LaAgAlIn (F-43m)

This crystal was modelled from LaAgZnIn (F-43m) by replacing Zn by Al.

Method
r2SCAN: meta-GGA DFT (our DFT code), gave the structure
PBEsol: plane-wave DFT (our DFT code), relaxed for itself
MACE-MPA-0: machine-learned potential, relaxed for itself

Computing times, on virtual CPUs of a shared AMD EPYC server
Method | k-points | One run
r2SCAN (our DFT code) | 10×10×10 | 32 s on 1 CPU
r2SCAN (VASP) | 10×10×10 | not given
PBEsol (our DFT code) | 10×10×10 | 20 s on 1 CPU
SCAN (VASP) | 10×10×10 | not given
HSE06 (VASP) | 10×10×10 | not given
MACE-MPA-0 | n/a | under 1 s on 1 CPU
One run is the wall time to compute the 4-atom cell from scratch, at fixed geometry with those k-points, plus any analysis of its bands, orbitals and charges, which differs between methods. HSE06 (VASP) takes its exact exchange from every second k-point along each axis.

Structure
data_LaAgAlIn
_symmetry_space_group_name_H-M 'F-43m'
_symmetry_Int_Tables_number 216
_cell_length_a 7.2
_cell_length_b 7.2
_cell_length_c 7.2
_cell_angle_alpha 90
_cell_angle_beta 90
_cell_angle_gamma 90
loop_
_atom_site_label
_atom_site_fract_x
_atom_site_fract_y
_atom_site_fract_z
Al1 0.25 0.25 0.75
Ag1 0.25 0.25 0.25
In1 0 0 0.5
La1 0 0 0

Properties
Property | Method and value
Formation energy (eV/atom) | r2SCAN gives −0.309, PBEsol gives −0.303, MACE-MPA-0 gives −0.297
Volume per atom (Å³) | r2SCAN gives 23.33, PBEsol gives 22.48, MACE-MPA-0 gives 23.25
Bulk modulus (GPa) | PBEsol gives 67, MACE-MPA-0 gives 60
Shear modulus (GPa) | PBEsol gives 16, MACE-MPA-0 gives 17
Debye temperature from elasticity (K) | PBEsol gives 180, MACE-MPA-0 gives 185
Highest TO phonon at Γ (cm⁻¹) | PBEsol gives 215, MACE-MPA-0 gives 202

It has no band gap in r2SCAN. It has none in HSE06 either. mTASK in the program VASP has no result, as it failed a test of convergence.

Stability
At 0 K, PBEsol finds no imaginary vibration at the zone centre.